Relaxed structures: GaTaO4

Films of GaTaO4 with (110) faces were cut to different thicknesses. Each has the bulk's composition, and bare surfaces. Indices refer to the conventional cell of the ordered crystal (C2/m). The in-plane lattice was held at the bulk's, and all atoms relaxed.

The (110) surface of GaTaO4 (C2/m), 3.6 Å film, relaxed in HSE06 (VASP):
12
Lattice="6.6852 0.0057 0 -1.8385 6.275 0 0 0 15.5474" pbc="T T F"
O 0.849 1.277 6.372
O 4.932 1.941 6.718
O -1.006 4.386 7.188
Ta 0.331 2.852 7.264
O 1.992 3.749 7.399
Ga -0.722 6.187 7.553
Ga 3.729 4.129 7.995
O 2.853 0.292 8.148
Ta 4.514 1.189 8.283
O 4.013 5.93 8.359
O -0.087 2.1 8.829
O 3.996 2.764 9.175

The (110) surface of GaTaO4 (C2/m), 3.6 Å film, relaxed in PBEsol (VASP):
12
Lattice="6.6717 0 0 -1.8401 6.2923 0 0 0 15.5474" pbc="T T F"
O 0.849 1.276 6.358
O 4.935 1.959 6.709
O -1.018 4.394 7.185
Ta 0.32 2.85 7.263
O 1.983 3.754 7.412
Ga -0.743 6.21 7.563
Ga 3.734 4.13 7.985
O 2.848 0.293 8.135
Ta 4.512 1.197 8.284
O 4.01 5.946 8.363
O -0.103 2.088 8.839
O 3.983 2.771 9.19

The (110) surface of GaTaO4 (C2/m), 3.6 Å film, relaxed in r2SCAN (VASP):
12
Lattice="6.6936 0.016 0 -1.831 6.2728 0 0 0 15.5474" pbc="T T F"
O 0.835 1.28 6.349
O 4.897 1.956 6.724
O -1.004 4.385 7.19
Ta 0.362 2.865 7.258
O 2.035 3.753 7.381
Ga -0.765 6.212 7.588
Ga 3.791 4.109 7.959
O 2.822 0.296 8.166
Ta 4.495 1.184 8.289
O 4.031 5.937 8.357
O -0.04 2.093 8.824
O 4.022 2.769 9.199

The (110) surface of GaTaO4 (C2/m), 7.2 Å film, relaxed in HSE06 (VASP):
24
Lattice="6.6852 0.0057 0 -1.8385 6.275 0 0 0 19.1345" pbc="T T F"
O 0.627 1.255 6.544
O 4.813 2.28 6.939
Ta 0.374 2.953 7.213
O 2.079 3.665 7.157
O -0.893 4.489 7.256
Ga 3.889 3.912 7.687
O 2.794 0.321 7.9
O 3.763 5.84 7.91
Ga -0.912 6.238 7.909
Ta 4.382 1.015 8.287
O 0.179 2.376 8.939
O 3.954 2.823 9.275
O 0.89 0.098 9.86
O 4.665 0.545 10.196
Ta 0.462 1.906 10.848
O 2.05 2.6 11.235
Ga 3.917 2.958 11.225
O -0.757 3.356 11.225
Ga -0.884 5.284 11.448
O 3.898 4.707 11.878
Ta 2.631 6.243 11.921
O 0.926 5.531 11.977
O 0.031 0.641 12.196
O 4.216 1.666 12.59

The (110) surface of GaTaO4 (C2/m), 7.2 Å film, relaxed in PBEsol (VASP):
24
Lattice="6.6717 0 0 -1.8401 6.2923 0 0 0 19.1345" pbc="T T F"
O 0.636 1.253 6.512
O 4.814 2.302 6.907
Ta 0.351 2.946 7.211
O 2.06 3.681 7.192
O -0.897 4.511 7.258
Ga 3.876 3.944 7.689
O 2.795 0.348 7.921
O 3.754 5.876 7.903
Ga -0.907 6.268 7.904
Ta 4.396 1.057 8.289
O 0.117 2.324 8.927
O 3.947 2.848 9.271
O 0.885 0.076 9.863
O 4.715 0.601 10.208
Ta 0.435 1.868 10.845
O 2.036 2.576 11.213
Ga 3.899 2.949 11.231
O -0.762 3.341 11.231
Ga -0.884 5.272 11.446
O 3.889 4.705 11.877
O 0.932 5.536 11.943
Ta 2.64 6.27 11.924
O 0.017 0.622 12.228
O 4.196 1.671 12.622

The (110) surface of GaTaO4 (C2/m), 7.2 Å film, relaxed in r2SCAN (VASP):
24
Lattice="6.6936 0.016 0 -1.831 6.2728 0 0 0 19.1345" pbc="T T F"
O 0.639 1.268 6.511
O 4.807 2.306 6.924
Ta 0.383 2.962 7.208
O 2.088 3.69 7.175
O -0.885 4.502 7.245
Ga 3.908 3.942 7.685
O 2.792 0.345 7.91
O 3.784 5.872 7.897
Ga -0.908 6.256 7.901
Ta 4.389 1.049 8.288
O 0.158 2.345 8.928
O 3.965 2.858 9.279
O 0.889 0.071 9.856
O 4.696 0.584 10.207
Ta 0.466 1.88 10.846
O 2.063 2.584 11.224
Ga 3.931 2.946 11.234
O -0.761 3.33 11.237
Ga -0.884 5.26 11.449
O 3.908 4.7 11.889
Ta 2.64 6.24 11.926
O 0.935 5.512 11.959
O 0.047 0.623 12.21
O 4.216 1.661 12.623

The (110) surface of GaTaO4 (C2/m), 10.8 Å film, relaxed in HSE06 (VASP):
36
Lattice="6.6852 0.0057 0 -1.8385 6.275 0 0 0 22.7216" pbc="T T F"
O 0.637 1.286 6.67
O 4.827 2.266 6.974
O 2.057 3.759 6.989
Ta 0.365 3.027 7.199
O -0.964 4.535 7.229
Ga 3.829 3.983 7.634
O 3.726 5.889 8.037
Ga -0.936 6.246 7.994
O 2.774 0.311 8.073
Ta 4.358 1.081 8.373
O 0.305 2.629 8.977
O 3.823 2.92 9.181
O 0.792 0.162 9.939
O 4.836 1.005 10.341
Ta 0.431 1.901 10.801
Ga 3.901 2.917 11.105
O 2.038 2.549 11.258
O -0.846 3.279 11.289
O 3.851 4.797 11.433
O 0.966 5.527 11.464
Ga -0.896 5.159 11.617
Ta 2.573 6.175 11.921
O 0.007 0.797 12.381
O 4.051 1.64 12.783
O -0.819 5.156 13.54
O 2.699 5.447 13.745
Ta 0.485 0.72 14.349
O 2.069 1.491 14.649
Ga 3.94 1.83 14.727
O 5.964 2.193 14.685
Ga -0.825 4.094 15.088
O 3.968 3.541 15.493
Ta 2.64 5.049 15.523
O 0.948 4.317 15.733
O 4.863 5.816 15.747
O 4.206 0.515 16.052

The (110) surface of GaTaO4 (C2/m), 10.8 Å film, relaxed in PBEsol (VASP):
36
Lattice="6.6717 0 0 -1.8401 6.2923 0 0 0 22.7216" pbc="T T F"
O 0.638 1.269 6.648
O 4.834 2.266 6.952
O 2.045 3.765 6.993
Ta 0.346 3.015 7.189
O -0.975 4.542 7.217
Ga 3.816 3.994 7.631
O 3.717 5.903 8.039
Ga -0.938 6.258 7.989
O 2.772 0.307 8.066
Ta 4.359 1.092 8.371
O 0.288 2.609 8.971
O 3.817 2.924 9.181
O 0.801 0.145 9.939
O 4.853 1.014 10.339
Ta 0.414 1.889 10.8
Ga 3.884 2.924 11.114
O 2.025 2.558 11.259
O -0.848 3.286 11.297
O 3.839 4.808 11.425
O 0.966 5.536 11.462
Ga -0.893 5.17 11.608
Ta 2.577 6.205 11.922
O -0.021 0.788 12.383
O 4.031 1.656 12.782
O -0.825 5.17 13.541
O 2.704 5.485 13.75
Ta 0.473 0.71 14.351
O 2.06 1.494 14.656
Ga 3.93 1.836 14.732
O 5.946 2.191 14.683
Ga -0.824 4.101 15.091
O 3.966 3.552 15.504
Ta 2.645 5.079 15.533
O 0.946 4.329 15.729
O 4.829 5.828 15.769
O 4.193 0.533 16.073

The (110) surface of GaTaO4 (C2/m), 10.8 Å film, relaxed in r2SCAN (VASP):
36
Lattice="6.6936 0.016 0 -1.831 6.2728 0 0 0 22.7216" pbc="T T F"
O 0.645 1.283 6.649
O 4.822 2.273 6.958
O 2.076 3.772 6.97
Ta 0.383 3.031 7.184
O -0.954 4.536 7.198
Ga 3.855 3.987 7.613
O 3.749 5.898 8.03
Ga -0.934 6.244 7.99
O 2.773 0.302 8.07
Ta 4.359 1.089 8.369
O 0.318 2.632 8.969
O 3.831 2.937 9.176
O 0.792 0.153 9.935
O 4.837 1.022 10.344
Ta 0.442 1.906 10.799
Ga 3.921 2.913 11.104
O 2.053 2.558 11.263
O -0.838 3.282 11.294
O 3.859 4.8 11.428
O 0.968 5.524 11.459
Ga -0.9 5.169 11.617
Ta 2.579 6.175 11.923
O 0.015 0.787 12.377
O 4.06 1.656 12.786
O -0.81 5.145 13.545
O 2.702 5.45 13.753
Ta 0.493 0.72 14.353
O 2.079 1.507 14.651
Ga 3.954 1.838 14.732
O 5.965 2.2 14.692
Ga -0.834 4.095 15.109
O 3.975 3.546 15.523
Ta 2.638 5.05 15.538
O 0.944 4.31 15.752
O 4.892 5.824 15.763
O 4.207 0.526 16.073
